Relaxed structures: TaCr3Si4

A uniaxial stress strained TaCr3Si4 along [0001]. Positive strain is tensile. Indices refer to the conventional cell of the ordered crystal (R3). On the cubic axes of the simpler crystal in which Cr and Ta aren't told apart, [0001] is of the type <111>. The atoms and the rest of the lattice relaxed, so that the only stress is the imposed one.

TaCr3Si4 (R3), relaxed in revPBE (SIESTA):
{"group": "R3", "cell": {"a": 6.653, "c": 8.343}, "sites": [["Cr", "9b", 0.0853, 0.6834, 0.5472], ["Si", "3a", 0, 0, 0.6671], ["Si", "9b", 0.0245, 0.2591, 0.1095], ["Ta", "3a", 0, 0, 0.3627]]}

TaCr3Si4 (R3), +1% uniaxial strain along [0001], relaxed in PBEsol (VASP):
{"group": "R3", "cell": {"a": 6.548, "c": 8.322}, "sites": [["Cr", "9b", 0.086, 0.6845, 0.5473], ["Si", "3a", 0, 0, 0.6671], ["Si", "9b", 0.0239, 0.257, 0.1093], ["Ta", "3a", 0, 0, 0.3633]]}

TaCr3Si4 (R3), +1% uniaxial strain along [0001], relaxed in revPBE (SIESTA):
{"group": "R3", "cell": {"a": 6.635, "c": 8.427}, "sites": [["Cr", "9b", 0.0862, 0.6835, 0.5473], ["Si", "3a", 0, 0, 0.6663], ["Si", "9b", 0.0248, 0.258, 0.1096], ["Ta", "3a", 0, 0, 0.3629]]}

TaCr3Si4 (R3), +2% uniaxial strain along [0001], relaxed in PBEsol (VASP):
{"group": "R3", "cell": {"a": 6.531, "c": 8.404}, "sites": [["Cr", "9b", 0.0868, 0.6845, 0.5474], ["Si", "3a", 0, 0, 0.6663], ["Si", "9b", 0.0242, 0.2561, 0.1094], ["Ta", "3a", 0, 0, 0.3633]]}

TaCr3Si4 (R3), +2% uniaxial strain along [0001], relaxed in revPBE (SIESTA):
{"group": "R3", "cell": {"a": 6.617, "c": 8.511}, "sites": [["Cr", "9b", 0.087, 0.6835, 0.5474], ["Si", "3a", 0, 0, 0.6655], ["Si", "9b", 0.025, 0.2569, 0.1098], ["Ta", "3a", 0, 0, 0.363]]}

TaCr3Si4 (R3), +3% uniaxial strain along [0001], relaxed in PBEsol (VASP):
{"group": "R3", "cell": {"a": 6.514, "c": 8.487}, "sites": [["Cr", "9b", 0.0877, 0.6845, 0.5475], ["Si", "3a", 0, 0, 0.6654], ["Si", "9b", 0.0245, 0.2555, 0.1097], ["Ta", "3a", 0, 0, 0.3632]]}

TaCr3Si4 (R3), +3% uniaxial strain along [0001], relaxed in revPBE (SIESTA):
{"group": "R3", "cell": {"a": 6.6, "c": 8.594}, "sites": [["Cr", "9b", 0.0878, 0.6836, 0.5474], ["Si", "3a", 0, 0, 0.6648], ["Si", "9b", 0.0253, 0.2561, 0.11], ["Ta", "3a", 0, 0, 0.363]]}

TaCr3Si4 (R3), +3% uniaxial strain along [0001], other dimensions held, relaxed in PBEsol (VASP):
{"group": "R3", "cell": {"a": 6.566, "c": 8.487}, "sites": [["Cr", "9b", 0.0866, 0.6836, 0.5473], ["Si", "3a", 0, 0, 0.6659], ["Si", "9b", 0.0248, 0.2562, 0.1097], ["Ta", "3a", 0, 0, 0.3632]]}

TaCr3Si4 (R3), +3% uniaxial strain along [0001], other dimensions held, relaxed in revPBE (SIESTA):
{"group": "R3", "cell": {"a": 6.653, "c": 8.594}, "sites": [["Cr", "9b", 0.0868, 0.6826, 0.5473], ["Si", "3a", 0, 0, 0.6652], ["Si", "9b", 0.0256, 0.2571, 0.1101], ["Ta", "3a", 0, 0, 0.3629]]}
